Relaxed structures: Ba2ZrSnO6

Hydrostatic pressure was applied to Ba2ZrSnO6. The atoms and the lattice relaxed at each pressure.

Ba2ZrSnO6 (P4/mmm), at 3 GPa, relaxed in PBE (VASP):
{"group": "P4/mmm", "cell": {"a": 5.9, "c": 4.202}, "sites": [["Ba", "2f", 0, 0.5, 0], ["O", "1a", 0, 0, 0], ["O", "1c", 0.5, 0.5, 0], ["O", "4k", 0.2492, 0.2492, 0.5], ["Sn", "1b", 0, 0, 0.5], ["Zr", "1d", 0.5, 0.5, 0.5]]}

Ba2ZrSnO6 (P4/mmm), at 6 GPa, relaxed in PBE (VASP):
{"group": "P4/mmm", "cell": {"a": 5.864, "c": 4.176}, "sites": [["Ba", "2f", 0, 0.5, 0], ["O", "1a", 0, 0, 0], ["O", "1c", 0.5, 0.5, 0], ["O", "4k", 0.249, 0.249, 0.5], ["Sn", "1b", 0, 0, 0.5], ["Zr", "1d", 0.5, 0.5, 0.5]]}

Ba2ZrSnO6 (P4/mmm), at 12 GPa, relaxed in PBE (VASP):
{"group": "P4/mmm", "cell": {"a": 5.802, "c": 4.129}, "sites": [["Ba", "2f", 0, 0.5, 0], ["O", "1a", 0, 0, 0], ["O", "1c", 0.5, 0.5, 0], ["O", "4k", 0.2489, 0.2489, 0.5], ["Sn", "1b", 0, 0, 0.5], ["Zr", "1d", 0.5, 0.5, 0.5]]}
